Relaxed structures: CuF2

Films of CuF2 with (001) faces were cut to different thicknesses. Each has the bulk's composition, and bare surfaces. The in-plane lattice was held at the bulk's, and all atoms relaxed.

CuF2 (P21/c), relaxed in PBE (Quantum ESPRESSO):
{"group": "P2_1/c", "cell": {"a": 3.356, "b": 4.69, "c": 5.398, "beta": 120.4}, "sites": [["Cu", "2b", 0.5, 0, 0], ["F", "4e", 0.2662, 0.7086, 0.7085]]}

The (001) surface of CuF2 (P21/c), 4.7 Å film, relaxed in PBE (Quantum ESPRESSO):
6
Lattice="3.3555 0 0 0 4.6897 0 0 0 17.293" pbc="T T F"
F 3.114 4.155 6.416
Cu 1.326 4.506 7.382
F 2.493 0.719 8.552
F 1.08 3.063 8.741
Cu 2.246 2.161 9.911
F 0.458 1.81 10.877

The (001) surface of CuF2 (P21/c), 7.0 Å film, relaxed in PBE (Quantum ESPRESSO):
9
Lattice="3.3555 0 0 0 4.6897 0 0 0 19.6332" pbc="T T F"
F 3.049 4.311 6.459
Cu 1.299 0.054 7.359
F 2.575 1.055 8.446
F 1.214 3.283 8.814
Cu 2.479 2.345 9.817
F 0.388 1.406 10.82
F 2.383 3.634 11.187
Cu 0.303 4.636 12.274
F 1.909 0.379 13.174

The (001) surface of CuF2 (P21/c), 9.4 Å film, relaxed in PBE (Quantum ESPRESSO):
12
Lattice="3.3555 0 0 0 4.6897 0 0 0 21.9734" pbc="T T F"
F 3.085 4.172 6.464
Cu 1.33 4.604 7.371
F 2.559 0.929 8.459
F 1.176 3.172 8.843
Cu 2.536 2.264 9.807
F 0.49 1.272 10.816
F 2.498 3.617 11.158
Cu 0.452 4.609 12.166
F 1.812 0.828 13.13
F 0.429 3.274 13.515
Cu 1.658 2.259 14.603
F 3.258 1.827 15.509

The (001) surface of CuF2 (P21/c), 11.7 Å film, relaxed in PBE (Quantum ESPRESSO):
15
Lattice="3.3555 0 0 0 4.6897 0 0 0 24.3136" pbc="T T F"
F 3.11 4.295 6.451
Cu 1.353 0.043 7.355
F 2.596 1.054 8.438
F 1.225 3.3 8.83
Cu 2.549 2.371 9.802
F 0.488 1.378 10.807
F 2.509 3.708 11.168
Cu 0.509 0 12.157
F 1.865 0.981 13.146
F 0.53 3.312 13.507
Cu 1.824 2.319 14.512
F 3.149 1.39 15.484
F 1.777 3.636 15.876
Cu 3.02 4.646 16.959
F 1.263 0.395 17.863
